Relaxed structures: Cs2AgSbCl6

In Cs2AgSbCl6, every Ag atom was replaced by Na or Au. Each began in the structure of Cs2AgSbCl6, and the atoms and the lattice relaxed within its symmetry.

Cs2AgSbCl6 (Fm-3m), relaxed in SCAN (VASP):
{"group": "Fm-3m", "cell": {"a": 10.661}, "sites": [["Ag", "4b", 0, 0, 0.5], ["Cl", "24e", 0, 0, 0.2488], ["Cs", "8c", 0.25, 0.25, 0.25], ["Sb", "4a", 0, 0, 0]]}

Cs2AgSbCl6 (Fm-3m), relaxed in optB88-vdW (CP2K):
{"group": "Fm-3m", "cell": {"a": 10.758}, "sites": [["Ag", "4b", 0, 0, 0.5], ["Cl", "24e", 0, 0, 0.2497], ["Cs", "8c", 0.25, 0.25, 0.25], ["Sb", "4a", 0, 0, 0]]}

Cs2NaSbCl6 (Fm-3m), relaxed in r2SCAN (VASP):
{"group": "Fm-3m", "cell": {"a": 10.757}, "sites": [["Cl", "24e", 0, 0, 0.2459], ["Cs", "8c", 0.25, 0.25, 0.25], ["Na", "4b", 0, 0, 0.5], ["Sb", "4a", 0, 0, 0]]}

Cs2NaSbCl6 (Fm-3m), relaxed in SCAN (VASP):
{"group": "Fm-3m", "cell": {"a": 10.723}, "sites": [["Cl", "24e", 0, 0, 0.2467], ["Cs", "8c", 0.25, 0.25, 0.25], ["Na", "4b", 0, 0, 0.5], ["Sb", "4a", 0, 0, 0]]}

Cs2NaSbCl6 (Fm-3m), relaxed in optB88-vdW (CP2K):
{"group": "Fm-3m", "cell": {"a": 10.808}, "sites": [["Cl", "24e", 0, 0, 0.2479], ["Cs", "8c", 0.25, 0.25, 0.25], ["Na", "4b", 0, 0, 0.5], ["Sb", "4a", 0, 0, 0]]}

Cs2AuSbCl6 (Fm-3m), unstable to distortion according to a learned potential, relaxed in r2SCAN (VASP):
{"group": "Fm-3m", "cell": {"a": 10.685}, "sites": [["Au", "4b", 0, 0, 0.5], ["Cl", "24e", 0, 0, 0.2482], ["Cs", "8c", 0.25, 0.25, 0.25], ["Sb", "4a", 0, 0, 0]]}

Cs2AuSbCl6 (Fm-3m), unstable to distortion according to a learned potential, relaxed in PBEsol (Quantum ESPRESSO):
{"group": "Fm-3m", "cell": {"a": 10.559}, "sites": [["Au", "4b", 0, 0, 0.5], ["Cl", "24e", 0, 0, 0.2506], ["Cs", "8c", 0.25, 0.25, 0.25], ["Sb", "4a", 0, 0, 0]]}

Cs2AuSbCl6 (Fm-3m), unstable to distortion according to a learned potential, relaxed in SCAN (VASP):
{"group": "Fm-3m", "cell": {"a": 10.648}, "sites": [["Au", "4b", 0, 0, 0.5], ["Cl", "24e", 0, 0, 0.2496], ["Cs", "8c", 0.25, 0.25, 0.25], ["Sb", "4a", 0, 0, 0]]}

Cs2AuSbCl6 (Fm-3m), unstable to distortion according to a learned potential, relaxed in optB88-vdW (CP2K):
{"group": "Fm-3m", "cell": {"a": 10.748}, "sites": [["Au", "4b", 0, 0, 0.5], ["Cl", "24e", 0, 0, 0.2506], ["Cs", "8c", 0.25, 0.25, 0.25], ["Sb", "4a", 0, 0, 0]]}

Cs2AuSbCl6 (Fm-3m), held on the lattice of Cs2AgSbCl6, relaxed in r2SCAN (VASP):
{"group": "Fm-3m", "cell": {"a": 10.695}, "sites": [["Au", "4b", 0, 0, 0.5], ["Cl", "24e", 0, 0, 0.2481], ["Cs", "8c", 0.25, 0.25, 0.25], ["Sb", "4a", 0, 0, 0]]}

Cs2AuSbCl6 (Fm-3m), held on the lattice of Cs2AgSbCl6, relaxed in PBEsol (Quantum ESPRESSO):
{"group": "Fm-3m", "cell": {"a": 10.572}, "sites": [["Au", "4b", 0, 0, 0.5], ["Cl", "24e", 0, 0, 0.2506], ["Cs", "8c", 0.25, 0.25, 0.25], ["Sb", "4a", 0, 0, 0]]}

Cs2AuSbCl6 (Fm-3m), held on the lattice of Cs2AgSbCl6, relaxed in SCAN (VASP):
{"group": "Fm-3m", "cell": {"a": 10.661}, "sites": [["Au", "4b", 0, 0, 0.5], ["Cl", "24e", 0, 0, 0.2495], ["Cs", "8c", 0.25, 0.25, 0.25], ["Sb", "4a", 0, 0, 0]]}

Cs2AuSbCl6 (Fm-3m), held on the lattice of Cs2AgSbCl6, relaxed in optB88-vdW (CP2K):
{"group": "Fm-3m", "cell": {"a": 10.758}, "sites": [["Au", "4b", 0, 0, 0.5], ["Cl", "24e", 0, 0, 0.2506], ["Cs", "8c", 0.25, 0.25, 0.25], ["Sb", "4a", 0, 0, 0]]}
